Relaxed structures: Ag2Se

In Ag2Se, one Se atom in 8 was replaced by S, As or Te. All runs used one cell of 24 atoms, in which the atoms and the lattice relaxed.

S substituting for Se in Ag2Se (P212121), 1 in 8, relaxed in PBEsol (VASP):
24
Lattice="-4.4968 6.9074 -0.0082 -4.4671 -6.8883 -0.0139 4.5002 -0.0064 7.3197" pbc="T T T"
Ag -3.678 -2.574 0.226
Ag -3.682 4.201 0.467
Ag -2.156 1.78 0.873
Ag -6.686 2.005 1.011
Se 0.584 -0.017 1.222
Se -3.963 -0.049 1.29
Se -5.021 -3.488 2.374
S -5.026 3.417 2.467
Ag -2.247 -1.673 2.624
Ag -2.246 5.377 2.728
Ag -0.849 0.775 3.284
Ag -5.306 0.935 3.368
Ag -3.026 2.664 3.876
Ag -3.13 -4.31 4.006
Ag -0.058 -1.877 4.545
Ag -4.477 -1.828 4.507
Se 1.69 0.031 4.926
Se -2.751 0.059 4.897
Se -1.668 3.503 6.043
Se -1.732 -3.4 6.073
Ag 0.115 -5.245 6.32
Ag 0.022 1.567 6.466
Ag 3.168 -0.852 6.953
Ag -1.437 -0.847 7.023

As substituting for Se in Ag2Se (P212121), 1 in 8, relaxed in PBEsol (VASP):
24
Lattice="-4.5314 6.9475 -0.0688 -4.4458 -6.8922 0.0216 4.5278 -0.0761 7.3364" pbc="T T T"
Ag -3.702 -2.621 0.222
Ag -3.807 4.27 0.267
Ag -6.661 2 0.935
Ag -2.268 1.953 1.018
Se -3.908 -0.056 1.188
Se 0.606 -0.044 1.228
Se -4.944 -3.482 2.429
As -5.006 3.424 2.444
Ag -2.223 -1.613 2.645
Ag -2.413 5.199 2.679
Ag -5.321 0.812 3.229
Ag -0.768 0.83 3.339
Ag -2.88 -4.248 3.902
Ag -3.088 2.591 3.954
Ag -4.536 -1.807 4.525
Ag -0.068 -1.895 4.612
Se -2.745 0.036 4.893
Se 1.757 -0.017 4.912
Se -1.638 3.459 6.029
Se -1.652 -3.472 6.148
Ag 0.102 1.541 6.331
Ag 0.111 -5.377 6.468
Ag -1.428 -0.85 7.018
Ag 3.085 -0.884 7.057

Te substituting for Se in Ag2Se (P212121), 1 in 8, relaxed in PBEsol (VASP):
24
Lattice="-4.4717 6.9364 0.0032 -4.5062 -6.9588 0.0099 4.4782 0.0075 7.4768" pbc="T T T"
Ag -3.563 4.404 0.253
Ag -3.581 -2.674 0.443
Ag -6.661 1.724 0.829
Ag -2.219 1.933 0.94
Se -3.909 -0.06 1.237
Se 0.505 -0.044 1.297
Te -5.023 3.407 2.415
Se -5.025 -3.529 2.494
Ag -2.335 5.275 2.812
Ag -2.37 -1.556 2.907
Ag -5.373 0.742 3.335
Ag -0.894 0.89 3.387
Ag -3.102 -4.319 4.12
Ag -3.15 2.585 4.225
Ag -4.599 -1.873 4.701
Ag -0.056 -1.818 4.657
Se 1.722 0.053 5.014
Se -2.805 0.035 5.055
Se -1.675 -3.425 6.198
Se -1.708 3.51 6.217
Ag 0.082 1.626 6.502
Ag -0.008 -5.37 6.628
Ag -1.313 -0.852 7.078
Ag 3.061 -0.842 7.135
